Relaxed structures: HfZr2TiO8

In HfZr2TiO8, one Ti atom in 4 was replaced by Sb or Ta. All runs used one cell of 48 atoms, in which the atoms and the lattice relaxed.

Sb substituting for Ti in HfZr2TiO8 (I-4), 1 in 4, spin-polarized, relaxed in PBEsol (VASP):
{"group": "I-4", "cell": {"a": 7.118, "c": 20.755}, "sites": [["Hf", "8g", 0.2486, 0.7488, 0.8741], ["O", "8g", 0.0002, 0.227, 0.454], ["O", "8g", 0.0006, 0.2784, 0.7028], ["O", "8g", 0.0009, 0.2782, 0.2031], ["O", "8g", 0.0012, 0.7911, 0.8265], ["O", "8g", 0.0014, 0.2786, 0.5783], ["O", "8g", 0.0014, 0.7586, 0.9483], ["O", "8g", 0.0018, 0.2809, 0.0771], ["O", "8g", 0.0019, 0.7916, 0.3278], ["Sb", "2a", 0, 0, 0], ["Ti", "2b", 0, 0, 0.5], ["Ti", "2c", 0, 0.5, 0.25], ["Ti", "2d", 0, 0.5, 0.75], ["Zr", "4e", 0, 0, 0.2502], ["Zr", "4f", 0, 0.5, 0.5003], ["Zr", "8g", 0.2484, 0.7502, 0.6258]]}

Ta substituting for Ti in HfZr2TiO8 (I-4), 1 in 4, relaxed in PBEsol (VASP):
{"group": "I-4", "cell": {"a": 7.103, "c": 20.673}, "sites": [["Hf", "8g", 0.2478, 0.7519, 0.3736], ["O", "8g", 0.0003, 0.2288, 0.4521], ["O", "8g", 0.0009, 0.7877, 0.3266], ["O", "8g", 0.0011, 0.787, 0.8283], ["O", "8g", 0.0012, 0.23, 0.9527], ["O", "8g", 0.0016, 0.2744, 0.7029], ["O", "8g", 0.0017, 0.2759, 0.202], ["O", "8g", 0.0022, 0.2735, 0.076], ["O", "8g", 0.0025, 0.2862, 0.5775], ["Ta", "2a", 0, 0, 0], ["Ti", "2b", 0, 0, 0.5], ["Ti", "2c", 0, 0.5, 0.25], ["Ti", "2d", 0, 0.5, 0.75], ["Zr", "4e", 0, 0, 0.2487], ["Zr", "4f", 0, 0.5, 0.0014], ["Zr", "8g", 0.2472, 0.7519, 0.6258]]}
